Tetragonal Li2InGaTe4 from first principles

Li2InGaTe4 was derived from Cu2InGaTe4 (I-42m) by replacing Cu by Li.

Method
Our DFT code relaxed the cell in r2SCAN, with our DFT code's soft PAW datasets, plane waves to 500 eV, Gaussian smearing of 0.02 eV. A copy was also relaxed with the hybrid HSE06 (our DFT code) and PBEsol (our DFT code).

Computing times, on virtual CPUs of a shared AMD EPYC server
Method | k-points | One run
r2SCAN (our DFT code) | 6×6×6 | 74 s on 1 CPU
r2SCAN (GPAW) | 6×6×6 | not given
PBEsol (our DFT code) | 6×6×6 | 47 s on 1 CPU
OFR2 (VASP) | 6×6×6 | not given
r2SCANh (our DFT code) | 3×3×3 | 51 s on 2 CPUs
HSE06 (our DFT code) | 3×3×3 | 70 s on 1 CPU
HSE06 (VASP) | 3×3×3 | not given
One run is the wall time to compute the 8-atom cell from scratch, at fixed geometry with those k-points, plus any analysis of its bands, orbitals and charges, which differs between methods. Semilocal runs correct the energies, forces and stresses of r2SCANh (our DFT code), HSE06 (our DFT code) and HSE06 (VASP) for a coarse k-mesh, and a single run's time leaves them out.

Spin-orbit coupling is left out of the properties listed below, though the crystal holds Te. The HSE06 k-mesh is coarse, which can put its gap about 0.1 eV off.

Structure
The crystal is tetragonal (I-42m). Its primitive cell in extended XYZ format, in Å:
8
Lattice="3.0995 -3.0995 6.5233 -3.0995 3.0995 6.5233 -3.0995 -3.0995 -6.5233" pbc="T T T"
Li -3.1 0 3.262
Li 0 -3.1 3.262
Ga 0 0 6.523
In 0 0 0
Te -1.469 1.469 4.894
Te -1.63 -1.63 1.629
Te 1.469 -1.469 4.894
Te -1.469 -1.469 8.152

Li has 4 Te at 2.74 Å; In has 4 Te at 2.82 Å; Ga has 4 Te at 2.64 Å.

Properties
Property | Method and value
Band gap (eV) | r2SCAN gives 1.19, HSE06 gives 1.60, PBEsol gives 0.80
Formation energy (eV/atom) | r2SCAN gives −0.750, HSE06 gives −0.749, PBEsol gives −0.567
Volume per atom (Å³) | r2SCAN gives 31.34, HSE06 gives 31.20, PBEsol gives 30.47
Bulk modulus (GPa) | PBEsol gives 29
Harmonic-mean electron mass (m_e) | HSE06 gives 0.159
Harmonic-mean hole mass (m_e) | r2SCAN gives 0.38, HSE06 gives 0.37, PBEsol gives 0.30

In r2SCAN the gap is direct; the valence edge is mainly Te p.

Stability
At 0 K, r2SCAN finds no imaginary vibration at the zone centre.